Computed properties of C8O4Te2 (Pca21)

This crystal was derived from C8O4S2 (Pca21) by replacing S by Te.

The geometry is from r2SCAN+D3(BJ) (our DFT code, 500 eV cutoff) under symmetry constraints. Single-point runs followed with the hybrid HSE06+D3(BJ) (our DFT code).

Computing times, on virtual CPUs of a shared AMD EPYC server
Method | k-points | One run
r2SCAN+D3(BJ) (our DFT code) | 2×4×2 | 1.9 min on 2 CPUs
r2SCAN+D3(BJ) (VASP) | 2×4×2 | not given
mBJ (VASP) | 2×4×2 | not given
TASK (VASP) | 2×4×2 | not given
revPBE0+SOC (our DFT code) | 1×2×1 | 72 s on 12 CPUs
HSE06+D3(BJ) (our DFT code) | 2×3×2 | 2 min on 6 CPUs
One run is the wall time to compute the 56-atom cell from scratch, at fixed geometry with those k-points, plus any analysis of its bands, orbitals and charges, which differs between methods. Semilocal runs correct the energies, forces and stresses of HSE06+D3(BJ) (our DFT code) for a coarse k-mesh, and a single run's time leaves them out.

An atom moved by 1.0 Å as the cell relaxed, so its bonds may not be those that it was built with. Spin-orbit coupling is left out of the properties listed below, though the crystal holds Te. The formation energy's elemental references include diamond-cubic C. The HSE06+D3(BJ) k-mesh is coarse, which can put its gap about 0.05 eV off.

Orthorhombic, Pca21 (No. 29), with a = 15.493 Å, b = 6.097 Å, c = 9.517 Å
C 4a (0.4842, 0.697, 0.386), 4a (0.1127, 0.403, 0.409), 4a (0.3693, 0.179, 0.242), 4a (0.3206, 0.006, 0.154), 4a (0.2831, 0.246, 0.299), 4a (0.0293, 0.481, 0.475), 4a (0.2401, 0.084, 0.224), 4a (0.0715, 0.239, 0.335)
O 4a (0.9109, 0.243, 0.370), 4a (0.8380, 0.120, 0.061), 4a (0.4429, 0.239, 0.256), 4a (0.4930, 0.609, 0.063)
Te 4a (0.6130, 0.008, 0.202), 4a (0.2408, 0.507, 0.420)

Band gap (eV): r2SCAN+D3(BJ) gives 1.45, HSE06+D3(BJ) gives 2.04
Formation energy (eV/atom): r2SCAN+D3(BJ) gives 0.017
Volume per atom (Å³): r2SCAN+D3(BJ) gives 16.05

In r2SCAN+D3(BJ) the gap is direct; the valence edge is mainly Te p; the conduction edge is mainly C p. revPBE0 typically makes a semiconductor's gap 0.6 eV too wide. The hybrid revPBE0+SOC in our DFT code disagrees on the band gap, giving 2.81 eV. The machine-learned potential MACE-MPA-0+D3(BJ) has no result, as it relaxes the parent to another structure.

At 0 K, rVV10 in our DFT code finds no imaginary vibration at the zone centre.